Relaxed structures: ErPd2Sn

The outermost plane of Er on both faces of a (110) film of ErPd2Sn was replaced by Li, Y or La. The film has 16 atoms in its cell. They relaxed, at the in-plane lattice that an earlier step gave it.

A (110) film of ErPd2Sn, about 9 Å thick, spin-polarized, relaxed in PBEsol:
16
Lattice="4.7194 0 0 0 6.6742 0 0 0 20.0788" pbc="T T F"
Er 2.36 3.337 6.104
Sn 2.36 0 6.467
Pd 0 1.457 6.641
Pd 0 5.217 6.641
Pd 2.36 1.849 8.496
Pd 2.36 4.825 8.496
Sn 0 3.337 8.675
Er 0 0 9.039
Er 2.36 3.337 11.04
Sn 2.36 0 11.404
Pd 0 1.488 11.583
Pd 0 5.187 11.583
Pd 2.36 1.88 13.438
Pd 2.36 4.794 13.438
Sn 0 3.337 13.611
Er 0 0 13.975

A (110) film of ErPd2Sn, about 9 Å thick, with Li for the outermost Er, spin-polarized, relaxed in PBEsol:
16
Lattice="4.7194 0 0 0 6.6742 0 0 0 20.868" pbc="T T F"
Li 2.36 3.337 6.543
Sn 2.36 0 6.819
Pd 0 1.384 7.09
Pd 0 5.29 7.09
Pd 2.36 1.929 8.712
Pd 2.36 4.745 8.712
Sn 0 3.337 8.938
Er 0 0 9.5
Er 2.36 3.337 11.368
Sn 2.36 0 11.93
Pd 0 1.408 12.156
Pd 0 5.266 12.156
Pd 2.36 1.953 13.778
Pd 2.36 4.721 13.778
Sn 0 3.337 14.049
Li 0 0 14.325

A (110) film of ErPd2Sn, about 9 Å thick, with Li for the outermost Er, spin-polarized, relaxed in r2SCAN:
16
Lattice="4.7194 0 0 0 6.6742 0 0 0 20.868" pbc="T T F"
Li 2.36 3.337 6.596
Sn 2.36 0 6.803
Pd 0 1.404 7.08
Pd 0 5.27 7.08
Pd 2.36 1.9 8.762
Pd 2.36 4.774 8.762
Sn 0 3.337 8.989
Er 0 0 9.456
Er 2.36 3.337 11.412
Sn 2.36 0 11.879
Pd 0 1.437 12.106
Pd 0 5.237 12.106
Pd 2.36 1.933 13.788
Pd 2.36 4.741 13.788
Sn 0 3.337 14.065
Li 0 0 14.272

A (110) film of ErPd2Sn, about 9 Å thick, with Y for the outermost Er, spin-polarized, relaxed in PBEsol:
16
Lattice="4.7194 0 0 0 6.6742 0 0 0 20.868" pbc="T T F"
Y 2.36 3.337 6.619
Sn 2.36 0 6.882
Pd 0 1.506 7.036
Pd 0 5.168 7.036
Pd 2.36 1.832 8.965
Pd 2.36 4.843 8.965
Sn 0 3.337 9.136
Er 0 0 9.399
Er 2.36 3.337 11.469
Sn 2.36 0 11.732
Pd 0 1.506 11.903
Pd 0 5.169 11.903
Pd 2.36 1.831 13.832
Pd 2.36 4.843 13.832
Sn 0 3.337 13.986
Y 0 0 14.249

A (110) film of ErPd2Sn, about 9 Å thick, with Y for the outermost Er, spin-polarized, relaxed in r2SCAN:
16
Lattice="4.7194 0 0 0 6.6742 0 0 0 20.868" pbc="T T F"
Y 2.36 3.337 6.582
Sn 2.36 0 6.806
Pd 0 1.505 7.003
Pd 0 5.169 7.003
Pd 2.36 1.813 8.962
Pd 2.36 4.861 8.962
Sn 0 3.337 9.129
Er 0 0 9.385
Er 2.36 3.337 11.483
Sn 2.36 0 11.739
Pd 0 1.524 11.906
Pd 0 5.15 11.906
Pd 2.36 1.832 13.865
Pd 2.36 4.843 13.865
Sn 0 3.337 14.062
Y 0 0 14.286

A (110) film of ErPd2Sn, about 9 Å thick, with La for the outermost Er, spin-polarized, relaxed in PBEsol:
16
Lattice="4.7194 0 0 0 6.6742 0 0 0 20.868" pbc="T T F"
La 2.36 3.337 6.365
Sn 2.36 0 6.889
Pd 0 1.456 7.026
Pd 0 5.219 7.026
Pd 2.36 1.875 8.876
Pd 2.36 4.799 8.876
Sn 0 3.337 9.107
Er 0 0 9.443
Er 2.36 3.337 11.425
Sn 2.36 0 11.761
Pd 0 1.462 11.992
Pd 0 5.212 11.992
Pd 2.36 1.882 13.842
Pd 2.36 4.793 13.842
Sn 0 3.337 13.979
La 0 0 14.503
